Relaxed structures: ScCo4Au

One point defect at a time was put into ScCo4Au: Co-on-Sc antisite; Au-on-Co antisite; Sc-on-Au antisite. The perfect cell has 24 atoms. Its lattice was held, and the atoms relaxed.

A neutral Co-on-Sc antisite in ScCo4Au (F-43m), 24-atom cell, spin-polarized, relaxed in r2SCAN (VASP):
{"group": "P-43m", "cell": {"a": 6.839}, "sites": [["Au", "4e", 0.248, 0.248, 0.248], ["Co", "1a", 0, 0, 0], ["Co", "4e", 0.3755, 0.3755, 0.6245], ["Co", "12i", 0.1225, 0.1225, 0.6333], ["Sc", "3c", 0, 0.5, 0.5]]}

A neutral Co-on-Sc antisite in ScCo4Au (F-43m), 24-atom cell, spin-polarized, relaxed in PBEsol (VASP):
{"group": "P-43m", "cell": {"a": 6.746}, "sites": [["Au", "4e", 0.2489, 0.2489, 0.2489], ["Co", "1a", 0, 0, 0], ["Co", "4e", 0.3752, 0.3752, 0.6248], ["Co", "12i", 0.1215, 0.1215, 0.6316], ["Sc", "3c", 0, 0.5, 0.5]]}

A neutral Au-on-Co antisite in ScCo4Au (F-43m), 24-atom cell, spin-polarized, relaxed in r2SCAN (VASP):
{"group": "R3m", "cell": {"a": 9.671, "c": 11.845}, "sites": [["Au", "3a", 0, 0, 0.378], ["Au", "3a", 0, 0, 0.7495], ["Au", "9b", 0.0075, 0.5038, 0.75], ["Co", "9b", 0.0871, 0.1742, 0.5515], ["Co", "9b", 0.1671, 0.3343, 0.7077], ["Co", "9b", 0.1681, 0.084, 0.1997], ["Co", "18c", 0.0842, 0.4166, 0.5417], ["Sc", "3a", 0, 0, 0.9943], ["Sc", "9b", 0.0018, 0.5009, 0.0006]]}

A neutral Au-on-Co antisite in ScCo4Au (F-43m), 24-atom cell, spin-polarized, relaxed in PBEsol (VASP):
{"group": "R3m", "cell": {"a": 9.54, "c": 11.684}, "sites": [["Au", "3a", 0, 0, 0.3763], ["Au", "3a", 0, 0, 0.7521], ["Au", "9b", 0.0073, 0.5036, 0.7495], ["Co", "9b", 0.0004, 0.5002, 0.3755], ["Co", "9b", 0.0846, 0.1692, 0.5514], ["Co", "9b", 0.1685, 0.0842, 0.1995], ["Co", "18c", 0.0004, 0.2509, 0.8743], ["Sc", "3a", 0, 0, 0.9963], ["Sc", "9b", 0.1669, 0.3339, 0.3339]]}

A neutral Sc-on-Au antisite in ScCo4Au (F-43m), 24-atom cell, spin-polarized, relaxed in r2SCAN (VASP):
{"group": "P-43m", "cell": {"a": 6.839}, "sites": [["Au", "3c", 0, 0.5, 0.5], ["Co", "4e", 0.3765, 0.3765, 0.3765], ["Co", "12i", 0.1241, 0.1241, 0.374], ["Sc", "1a", 0, 0, 0], ["Sc", "4e", 0.2589, 0.2589, 0.7411]]}

A neutral Sc-on-Au antisite in ScCo4Au (F-43m), 24-atom cell, spin-polarized, relaxed in PBEsol (VASP):
{"group": "P-43m", "cell": {"a": 6.746}, "sites": [["Au", "3c", 0, 0.5, 0.5], ["Co", "4e", 0.3746, 0.3746, 0.3746], ["Co", "12i", 0.1244, 0.1244, 0.3742], ["Sc", "1a", 0, 0, 0], ["Sc", "4e", 0.2574, 0.2574, 0.7426]]}
